Relaxed structures: CdAsP

In CdAsP, every Cd atom was replaced by Zn or Hg. Each began in the structure of CdAsP, and the atoms and the lattice relaxed within its symmetry.

CdAsP (I212121), relaxed in r2SCAN (VASP):
{"group": "I2_12_12_1", "cell": {"a": 4.6, "b": 7.624, "c": 8.17}, "sites": [["As", "4b", 0.25, 0.0579, 0.5], ["Cd", "4a", 0.1349, 0.5, 0.75], ["P", "4c", 0, 0.25, 0.3289]]}

CdAsP (I212121), relaxed in mBEEF (VASP):
{"group": "I2_12_12_1", "cell": {"a": 4.606, "b": 7.735, "c": 8.142}, "sites": [["As", "4b", 0.25, 0.064, 0.5], ["Cd", "4a", 0.1369, 0.5, 0.75], ["P", "4c", 0, 0.25, 0.3288]]}

ZnAsP (I212121), relaxed in PBEsol (VASP):
{"group": "I2_12_12_1", "cell": {"a": 4.261, "b": 7.11, "c": 7.669}, "sites": [["As", "4b", 0.25, 0.0379, 0.5], ["P", "4c", 0, 0.25, 0.3144], ["Zn", "4a", 0.1375, 0.5, 0.75]]}

ZnAsP (I212121), relaxed in mBEEF (VASP):
{"group": "I2_12_12_1", "cell": {"a": 4.318, "b": 7.272, "c": 7.726}, "sites": [["As", "4b", 0.25, 0.0485, 0.5], ["P", "4c", 0, 0.25, 0.3178], ["Zn", "4a", 0.1403, 0.5, 0.75]]}

HgAsP (I212121), unstable to distortion according to a learned potential, relaxed in PBEsol (VASP):
{"group": "I2_12_12_1", "cell": {"a": 4.621, "b": 7.576, "c": 8.071}, "sites": [["As", "4b", 0.25, 0.0564, 0.5], ["Hg", "4a", 0.1379, 0.5, 0.75], ["P", "4c", 0, 0.25, 0.3267]]}

HgAsP (I212121), unstable to distortion according to a learned potential, relaxed in mBEEF (VASP):
{"group": "I2_12_12_1", "cell": {"a": 4.649, "b": 7.746, "c": 8.102}, "sites": [["As", "4b", 0.25, 0.0654, 0.5], ["Hg", "4a", 0.1379, 0.5, 0.75], ["P", "4c", 0, 0.25, 0.3289]]}

ZnAsP (I212121), held on the lattice of CdAsP, relaxed in r2SCAN (VASP):
{"group": "I2_12_12_1", "cell": {"a": 4.6, "b": 7.623, "c": 8.172}, "sites": [["As", "4b", 0.25, 0.057, 0.5], ["P", "4c", 0, 0.25, 0.3258], ["Zn", "4a", 0.1522, 0.5, 0.75]]}

ZnAsP (I212121), held on the lattice of CdAsP, relaxed in PBEsol (VASP):
{"group": "I2_12_12_1", "cell": {"a": 4.557, "b": 7.545, "c": 8.074}, "sites": [["As", "4b", 0.25, 0.0535, 0.5], ["P", "4c", 0, 0.25, 0.3222], ["Zn", "4a", 0.1488, 0.5, 0.75]]}

ZnAsP (I212121), held on the lattice of CdAsP, relaxed in mBEEF (VASP):
{"group": "I2_12_12_1", "cell": {"a": 4.608, "b": 7.732, "c": 8.141}, "sites": [["As", "4b", 0.25, 0.0632, 0.5], ["P", "4c", 0, 0.25, 0.326], ["Zn", "4a", 0.1492, 0.5, 0.75]]}
